Hexagonal CeHgSn from first principles

This crystal was modelled from CeAgSn (P63mc) by replacing Ag by Hg.

Method
PBEsol: plane-wave DFT (VASP), gave the structure
SevenNet-l3i5: machine-learned potential, relaxed for itself
r2SCAN: meta-GGA DFT (VASP), at the PBEsol geometry
PBE+D3: plane-wave DFT (GPAW), at the PBEsol geometry

Computing times, on virtual CPUs of a shared server
Method | k-points | One run
PBEsol (VASP) | 10×10×6 | not given
PBE+D3 (GPAW) | 10×10×6 | 3.7 min on 6 CPUs
r2SCAN (VASP) | 10×10×6 | not given
SevenNet-l3i5 | n/a | under 1 s on 1 CPU
One run is the wall time to compute the 6-atom cell from scratch, at fixed geometry with those k-points, plus any analysis of its bands, orbitals and charges, which differs between methods.

A machine-learned potential finds that this structure, once disturbed, distorts and gains at least 7 meV per atom. The density of states is a broadened average over interpolated bands, and can be 20% or more from the value at the Fermi level itself. The spins were started parallel, and another order may lie lower.

Structure
The crystal is hexagonal (P63mc). Its primitive cell in POSCAR format:
CeHgSn
1.0
4.9745 0 0
-2.4872 4.308 0
0 0 7.0236
Hg Sn Ce
2 2 2
Direct
0.3333 0.6667 0.0123
0.6667 0.3333 0.5123
0.6667 0.3333 0.9741
0.3333 0.6667 0.4741
0 0 0.2316
0 0 0.7316

Properties
Formation energy (eV/atom): PBEsol gives −0.457, SevenNet-l3i5 gives −0.428
Spin moment per atom (μB): PBEsol gives 0.34, r2SCAN gives 0.46, PBE+D3 gives 0.34
Volume per atom (Å³): PBEsol gives 25.09, SevenNet-l3i5 gives 27.91
Bulk modulus (GPa): SevenNet-l3i5 gives 52
Density of states at E_F (states/eV per atom): PBEsol gives 2.43, r2SCAN gives 1.75, PBE+D3 gives 2.68

It has no band gap in PBEsol, and the states at the Fermi level are mainly Ce f. In GPAW, PBEsol gives a density of states at E_F of 2.83 states/eV per atom.

Stability
At 0 K, SevenNet-l3i5 finds no imaginary vibration in a supercell of 48 atoms.